Relaxed structures: SiS2

A uniaxial stress strained SiS2 along [100]. Positive strain is tensile. The atoms and the rest of the lattice relaxed, so that the only stress is the imposed one.

SiS2 (I-42d), -0.5% uniaxial strain along [100], relaxed in r2SCAN (VASP):
{"group": "I2_12_12_1", "cell": {"a": 5.516, "b": 5.533, "c": 8.727}, "sites": [["S", "4a", 0.2191, 0, 0.75], ["S", "4b", 0.25, 0.4687, 0.5], ["Si", "4c", 0, 0.25, 0.6252]]}

SiS2 (I-42d), -0.5% uniaxial strain along [100], relaxed in PBEsol (Quantum ESPRESSO):
{"group": "I2_12_12_1", "cell": {"a": 5.472, "b": 5.487, "c": 8.641}, "sites": [["S", "4a", 0.2266, 0, 0.75], ["S", "4b", 0.25, 0.4762, 0.5], ["Si", "4c", 0, 0.25, 0.6251]]}

SiS2 (I-42d), +0.5% uniaxial strain along [100], relaxed in r2SCAN (VASP):
{"group": "I2_12_12_1", "cell": {"a": 5.555, "b": 5.572, "c": 8.663}, "sites": [["S", "4a", 0.2171, 0.5, 0.75], ["S", "4b", 0.25, 0.0333, 0.5], ["Si", "4c", 0, 0.25, 0.6252]]}

SiS2 (I-42d), +0.5% uniaxial strain along [100], relaxed in PBEsol (Quantum ESPRESSO):
{"group": "I2_12_12_1", "cell": {"a": 5.511, "b": 5.527, "c": 8.572}, "sites": [["S", "4a", 0.2245, 0.5, 0.75], ["S", "4b", 0.25, 0.0259, 0.5], ["Si", "4c", 0, 0.25, 0.6252]]}

SiS2 (I-42d), +1% uniaxial strain along [100], relaxed in r2SCAN (VASP):
{"group": "I2_12_12_1", "cell": {"a": 5.566, "b": 5.6, "c": 8.631}, "sites": [["S", "4a", 0.2163, 0.5, 0.75], ["S", "4b", 0.25, 0.0346, 0.5], ["Si", "4c", 0, 0.25, 0.6253]]}

SiS2 (I-42d), +1% uniaxial strain along [100], relaxed in PBEsol (Quantum ESPRESSO):
{"group": "I2_12_12_1", "cell": {"a": 5.523, "b": 5.554, "c": 8.539}, "sites": [["S", "4a", 0.2237, 0.5, 0.75], ["S", "4b", 0.25, 0.0272, 0.5], ["Si", "4c", 0, 0.25, 0.6253]]}

SiS2 (I-42d), +1% uniaxial strain along [100], other dimensions held, relaxed in r2SCAN (VASP):
{"group": "I2_12_12_1", "cell": {"a": 5.544, "b": 5.6, "c": 8.694}, "sites": [["S", "4a", 0.2167, 0.5, 0.75], ["S", "4b", 0.25, 0.0348, 0.5], ["Si", "4c", 0, 0.25, 0.6255]]}

SiS2 (I-42d), +1% uniaxial strain along [100], other dimensions held, relaxed in PBEsol (Quantum ESPRESSO):
{"group": "I2_12_12_1", "cell": {"a": 5.499, "b": 5.554, "c": 8.606}, "sites": [["S", "4a", 0.2241, 0.5, 0.75], ["S", "4b", 0.25, 0.0275, 0.5], ["Si", "4c", 0, 0.25, 0.6256]]}
